Relaxed structures: B3N2P

Biaxial strain was applied to B3N2P in the (100) plane. Positive strain is tensile. Indices refer to the conventional cell of the ordered crystal (Imm2). The atoms and the rest of the lattice relaxed, so that the only stress is the imposed one.

B3N2P (Imm2), relaxed in AM05 (VASP):
{"group": "Imm2", "cell": {"a": 2.769, "b": 8.393, "c": 3.938}, "sites": [["B", "2a", 0, 0, 0.9376], ["B", "4d", 0, 0.3127, 0.0271], ["N", "4d", 0, 0.1727, 0.7543], ["P", "2b", 0, 0.5, 0.7494]]}

B3N2P (Imm2), relaxed in SOGGA11 (VASP):
{"group": "Imm2", "cell": {"a": 2.76, "b": 8.358, "c": 3.916}, "sites": [["B", "2a", 0, 0, 0.9365], ["B", "4d", 0, 0.3122, 0.028], ["N", "4d", 0, 0.1729, 0.7543], ["P", "2b", 0, 0.5, 0.7489]]}

B3N2P (Imm2), relaxed in BLYP (SIESTA):
{"group": "Imm2", "cell": {"a": 2.838, "b": 8.547, "c": 4.015}, "sites": [["B", "2a", 0, 0, 0.9434], ["B", "4d", 0, 0.3138, 0.0241], ["N", "4d", 0, 0.1724, 0.755], ["P", "2b", 0, 0.5, 0.7485]]}

B3N2P (Imm2), +1.2% biaxial strain in the (100) plane, relaxed in PBEsol (Quantum ESPRESSO):
{"group": "Imm2", "cell": {"a": 2.763, "b": 8.498, "c": 3.987}, "sites": [["B", "2a", 0, 0, 0.0618], ["B", "4d", 0, 0.313, 0.9735], ["N", "4d", 0, 0.1728, 0.2454], ["P", "2b", 0, 0.5, 0.2506]]}

B3N2P (Imm2), +1.2% biaxial strain in the (100) plane, relaxed in AM05 (VASP):
{"group": "Imm2", "cell": {"a": 2.76, "b": 8.494, "c": 3.986}, "sites": [["B", "2a", 0, 0, 0.9377], ["B", "4d", 0, 0.3129, 0.0268], ["N", "4d", 0, 0.1728, 0.7546], ["P", "2b", 0, 0.5, 0.7496]]}

B3N2P (Imm2), +1.2% biaxial strain in the (100) plane, relaxed in SOGGA11 (VASP):
{"group": "Imm2", "cell": {"a": 2.751, "b": 8.458, "c": 3.963}, "sites": [["B", "2a", 0, 0, 0.0637], ["B", "4d", 0, 0.3124, 0.9723], ["N", "4d", 0, 0.173, 0.2453], ["P", "2b", 0, 0.5, 0.2511]]}

B3N2P (Imm2), +1.2% biaxial strain in the (100) plane, relaxed in r2SCAN (VASP):
{"group": "Imm2", "cell": {"a": 2.779, "b": 8.523, "c": 3.995}, "sites": [["B", "2a", 0, 0, 0.9421], ["B", "4d", 0, 0.3138, 0.0248], ["N", "4d", 0, 0.1728, 0.7548], ["P", "2b", 0, 0.5, 0.7487]]}

B3N2P (Imm2), +1.2% biaxial strain in the (100) plane, relaxed in BLYP (SIESTA):
{"group": "Imm2", "cell": {"a": 2.831, "b": 8.65, "c": 4.063}, "sites": [["B", "2a", 0, 0, 0.9437], ["B", "4d", 0, 0.314, 0.0239], ["N", "4d", 0, 0.1726, 0.755], ["P", "2b", 0, 0.5, 0.7486]]}

B3N2P (Imm2), +2.4% biaxial strain in the (100) plane, relaxed in PBEsol (Quantum ESPRESSO):
{"group": "Imm2", "cell": {"a": 2.755, "b": 8.598, "c": 4.034}, "sites": [["B", "2a", 0, 0, 0.9383], ["B", "4d", 0, 0.3132, 0.0264], ["N", "4d", 0, 0.1729, 0.7547], ["P", "2b", 0, 0.5, 0.7495]]}

B3N2P (Imm2), +2.4% biaxial strain in the (100) plane, relaxed in AM05 (VASP):
{"group": "Imm2", "cell": {"a": 2.752, "b": 8.594, "c": 4.033}, "sites": [["B", "2a", 0, 0, 0.9379], ["B", "4d", 0, 0.3132, 0.0266], ["N", "4d", 0, 0.1729, 0.7547], ["P", "2b", 0, 0.5, 0.7496]]}

B3N2P (Imm2), +2.4% biaxial strain in the (100) plane, relaxed in SOGGA11 (VASP):
{"group": "Imm2", "cell": {"a": 2.742, "b": 8.558, "c": 4.01}, "sites": [["B", "2a", 0, 0, 0.9363], ["B", "4d", 0, 0.3125, 0.0276], ["N", "4d", 0, 0.1731, 0.7548], ["P", "2b", 0, 0.5, 0.7489]]}

B3N2P (Imm2), +2.4% biaxial strain in the (100) plane, relaxed in r2SCAN (VASP):
{"group": "Imm2", "cell": {"a": 2.771, "b": 8.624, "c": 4.042}, "sites": [["B", "2a", 0, 0, 0.0576], ["B", "4d", 0, 0.314, 0.9752], ["N", "4d", 0, 0.1729, 0.2453], ["P", "2b", 0, 0.5, 0.2513]]}

B3N2P (Imm2), +2.4% biaxial strain in the (100) plane, relaxed in BLYP (SIESTA):
{"group": "Imm2", "cell": {"a": 2.824, "b": 8.753, "c": 4.111}, "sites": [["B", "2a", 0, 0, 0.9441], ["B", "4d", 0, 0.3142, 0.0239], ["N", "4d", 0, 0.1728, 0.7547], ["P", "2b", 0, 0.5, 0.7486]]}

B3N2P (Imm2), +3.6% biaxial strain in the (100) plane, relaxed in PBEsol (Quantum ESPRESSO):
{"group": "Imm2", "cell": {"a": 2.748, "b": 8.699, "c": 4.082}, "sites": [["B", "2a", 0, 0, 0.0614], ["B", "4d", 0, 0.3134, 0.9735], ["N", "4d", 0, 0.1731, 0.2455], ["P", "2b", 0, 0.5, 0.2506]]}

B3N2P (Imm2), +3.6% biaxial strain in the (100) plane, relaxed in AM05 (VASP):
{"group": "Imm2", "cell": {"a": 2.745, "b": 8.695, "c": 4.08}, "sites": [["B", "2a", 0, 0, 0.9382], ["B", "4d", 0, 0.3134, 0.0267], ["N", "4d", 0, 0.173, 0.7545], ["P", "2b", 0, 0.5, 0.7495]]}

B3N2P (Imm2), +3.6% biaxial strain in the (100) plane, relaxed in SOGGA11 (VASP):
{"group": "Imm2", "cell": {"a": 2.733, "b": 8.659, "c": 4.057}, "sites": [["B", "2a", 0, 0, 0.9362], ["B", "4d", 0, 0.3126, 0.0277], ["N", "4d", 0, 0.1733, 0.7548], ["P", "2b", 0, 0.5, 0.7488]]}

B3N2P (Imm2), +3.6% biaxial strain in the (100) plane, relaxed in r2SCAN (VASP):
{"group": "Imm2", "cell": {"a": 2.764, "b": 8.725, "c": 4.09}, "sites": [["B", "2a", 0, 0, 0.0572], ["B", "4d", 0, 0.3143, 0.975], ["N", "4d", 0, 0.1731, 0.2457], ["P", "2b", 0, 0.5, 0.2515]]}

B3N2P (Imm2), +3.6% biaxial strain in the (100) plane, relaxed in BLYP (SIESTA):
{"group": "Imm2", "cell": {"a": 2.817, "b": 8.855, "c": 4.159}, "sites": [["B", "2a", 0, 0, 0.0554], ["B", "4d", 0, 0.3146, 0.9758], ["N", "4d", 0, 0.1729, 0.2457], ["P", "2b", 0, 0.5, 0.2515]]}

B3N2P (Imm2), +3.6% biaxial strain in the (100) plane, other dimensions held, relaxed in PBEsol (Quantum ESPRESSO):
{"group": "Imm2", "cell": {"a": 2.772, "b": 8.699, "c": 4.082}, "sites": [["B", "2a", 0, 0, 0.9395], ["B", "4d", 0, 0.3134, 0.0261], ["N", "4d", 0, 0.173, 0.7547], ["P", "2b", 0, 0.5, 0.749]]}

B3N2P (Imm2), +3.6% biaxial strain in the (100) plane, other dimensions held, relaxed in AM05 (VASP):
{"group": "Imm2", "cell": {"a": 2.769, "b": 8.695, "c": 4.08}, "sites": [["B", "2a", 0, 0, 0.061], ["B", "4d", 0, 0.3134, 0.9737], ["N", "4d", 0, 0.173, 0.2454], ["P", "2b", 0, 0.5, 0.2508]]}

B3N2P (Imm2), +3.6% biaxial strain in the (100) plane, other dimensions held, relaxed in SOGGA11 (VASP):
{"group": "Imm2", "cell": {"a": 2.76, "b": 8.659, "c": 4.057}, "sites": [["B", "2a", 0, 0, 0.9372], ["B", "4d", 0, 0.3126, 0.0274], ["N", "4d", 0, 0.1732, 0.7549], ["P", "2b", 0, 0.5, 0.7484]]}

B3N2P (Imm2), +3.6% biaxial strain in the (100) plane, other dimensions held, relaxed in r2SCAN (VASP):
{"group": "Imm2", "cell": {"a": 2.788, "b": 8.725, "c": 4.09}, "sites": [["B", "2a", 0, 0, 0.0564], ["B", "4d", 0, 0.3142, 0.9755], ["N", "4d", 0, 0.173, 0.2454], ["P", "2b", 0, 0.5, 0.2517]]}

B3N2P (Imm2), +3.6% biaxial strain in the (100) plane, other dimensions held, relaxed in BLYP (SIESTA):
{"group": "Imm2", "cell": {"a": 2.838, "b": 8.855, "c": 4.159}, "sites": [["B", "2a", 0, 0, 0.9452], ["B", "4d", 0, 0.3145, 0.0237], ["N", "4d", 0, 0.1729, 0.7546], ["P", "2b", 0, 0.5, 0.7482]]}
